Relaxed structures: InCu3O2

Films of InCu3O2 with (0001) faces were cut to different thicknesses. Each has the bulk's composition, and bare surfaces. Indices refer to the conventional cell of the ordered crystal (R-3m). The in-plane lattice was held at the bulk's, and all atoms relaxed.

The (0001) surface of InCu3O2 (R-3m), 9.8 Å film, relaxed in PBEsol (Quantum ESPRESSO):
18
Lattice="5.7029 0 0 -2.8515 4.9389 0 0 0 21.2275" pbc="T T F"
O 0 0 6.631
In 0 3.293 7.444
Cu 1.399 0.807 7.461
Cu 4.304 0.807 7.461
Cu 2.851 3.324 7.461
O 2.851 1.646 8.209
O 0 3.293 9.773
Cu 0 1.646 10.614
In 2.851 1.646 10.614
Cu -1.426 4.116 10.614
Cu 1.426 4.116 10.614
O 0 0 11.454
O 2.851 1.646 13.019
In 0 0 13.783
Cu -1.399 2.485 13.767
Cu 1.399 2.485 13.767
Cu 0 4.907 13.767
O 0 3.293 14.596

The (0001) surface of InCu3O2 (R-3m), 13.1 Å film, relaxed in PBEsol (Quantum ESPRESSO):
24
Lattice="5.7029 0 0 -2.8515 4.9389 0 0 0 24.4971" pbc="T T F"
O 0 0 6.913
In 0 3.293 7.025
Cu 1.393 0.804 7.763
Cu 4.309 0.804 7.763
Cu 2.851 3.33 7.763
O 2.851 1.646 8.477
O 0 3.293 9.394
Cu 0 1.623 10.161
Cu -1.446 4.128 10.161
Cu 1.446 4.128 10.161
O 0 0 11.033
In 2.851 1.646 10.974
In 0 0 13.523
O 2.851 1.646 13.464
Cu 2.851 0.024 14.336
Cu 1.446 2.458 14.336
Cu 4.257 2.458 14.336
O 0 3.293 15.103
O 0 0 16.02
Cu 1.458 0.842 16.734
Cu 4.245 0.842 16.734
Cu 2.851 3.255 16.734
In 0 3.293 17.472
O 2.851 1.646 17.584
